Computed properties of HfZrN2 (P-3m1)

The starting structure is that of HfN (Fm-3m), with 1/2 of the Hf replaced by Zr in one ordered arrangement.

PBEsol: plane-wave DFT (VASP), gave the structure
SevenNet-0: machine-learned potential, relaxed for itself

Computing times, on virtual CPUs of a shared server
Method | k-points | One run
PBEsol (VASP) | 11×11×2 | 4.8 min on 1 CPU
rSCAN (VASP) | 11×11×2 | 8.1 min on 2 CPUs
SevenNet-0 | n/a | under 1 s on 1 CPU
One run is the wall time to compute the 12-atom cell from scratch, at fixed geometry with those k-points, plus any analysis of its bands, orbitals and charges, which differs between methods.

The density of states is a broadened average over interpolated bands, and can be 20% or more from the value at the Fermi level itself. The k-mesh alone can make changes of about 3% in the density of states, so its trend here is hardly resolved.

Formation energy (eV/atom): PBEsol gives −1.975, SevenNet-0 gives −1.750
Bulk modulus (GPa): SevenNet-0 gives 270
Density of states within 0.4 eV of E_F (states/eV per atom): PBEsol gives 0.32

At 0 K, SevenNet-0 finds no imaginary vibration in a supercell of 48 atoms.

Trigonal, P-3m1 (No. 164), with a = 3.198 Å, c = 15.672 Å
N 2c (0, 0, 0.2447), 2d (2/3, 1/3, 0.0823), 2d (1/3, 2/3, 0.4159)
Zr 2d (2/3, 1/3, 0.3318), 1b (0, 0, 1/2)
Hf 2d (1/3, 2/3, 0.1651), 1a (0, 0, 0)